Relaxed structures: PtCoO2

One point defect at a time was put into PtCoO2: Co vacancy; H interstitial. The perfect cell has 28 atoms. Its lattice was held, and the atoms relaxed.

A neutral Co vacancy in PtCoO2 (R-3m), 28-atom cell, relaxed in PBEsol (VASP):
{"group": "R-3", "cell": {"a": 7.428, "c": 17.732}, "sites": [["Co", "18f", 0.0516, 0.244, 0.1668], ["O", "6c", 0, 0, 0.1129], ["O", "18f", 0.0471, 0.2375, 0.7783], ["O", "18f", 0.0496, 0.2497, 0.5559], ["Pt", "3a", 0, 0, 0], ["Pt", "18f", 0.0473, 0.2426, 0.6655]]}

A neutral H interstitial in PtCoO2 (R-3m), 28-atom cell, relaxed in PBEsol (VASP):
{"group": "R3", "cell": {"a": 7.428, "c": 17.732}, "sites": [["Co", "3a", 0, 0, 0.7832], ["Co", "9b", 0.0479, 0.2382, 0.4509], ["Co", "9b", 0.1435, 0.7145, 0.7836], ["H", "3a", 0, 0, 0.6171], ["O", "3a", 0, 0, 0.1716], ["O", "3a", 0, 0, 0.3966], ["O", "9b", 0.047, 0.2371, 0.8381], ["O", "9b", 0.0473, 0.2385, 0.0625], ["O", "9b", 0.14, 0.7151, 0.3962], ["O", "9b", 0.1402, 0.7155, 0.1715], ["Pt", "3a", 0, 0, 0.284], ["Pt", "9b", 0.0449, 0.2366, 0.9503], ["Pt", "9b", 0.1303, 0.7181, 0.2838]]}
